Relaxed structures: RuCuZn2

The Cu and Ru atoms of RuCuZn2 were arranged in different patterns on the sites that they share. All patterns used one cell of 16 atoms with 8 of these sites, and the atoms and the lattice relaxed.

RuCuZn2 (Pm-3m), spin-polarized, relaxed in PBEsol (VASP):
{"group": "Pm-3m", "cell": {"a": 5.897}, "sites": [["Cu", "1b", 0.5, 0.5, 0.5], ["Cu", "3c", 0, 0.5, 0.5], ["Ru", "1a", 0, 0, 0], ["Ru", "3d", 0, 0, 0.5], ["Zn", "8g", 0.2528, 0.2528, 0.2528]]}

RuCuZn2 (P42/mmc), spin-polarized, relaxed in PBEsol (VASP):
{"group": "P4_2/mmc", "cell": {"a": 6.042, "c": 5.632}, "sites": [["Cu", "2b", 0.5, 0.5, 0], ["Cu", "2c", 0, 0.5, 0], ["Ru", "2a", 0, 0, 0], ["Ru", "2d", 0, 0.5, 0.5], ["Zn", "8n", 0.2537, 0.2537, 0.25]]}

RuCuZn2 (P4/mmm), relaxed in r2SCAN (VASP):
{"group": "P4/mmm", "cell": {"a": 3.017, "c": 5.697}, "sites": [["Cu", "1b", 0, 0, 0.5], ["Ru", "1a", 0, 0, 0], ["Zn", "2h", 0.5, 0.5, 0.2546]]}

RuCuZn2 (P4/mmm), relaxed in PBEsol (VASP):
{"group": "P4/mmm", "cell": {"a": 2.998, "c": 5.689}, "sites": [["Cu", "1b", 0, 0, 0.5], ["Ru", "1a", 0, 0, 0], ["Zn", "2h", 0.5, 0.5, 0.2554]]}
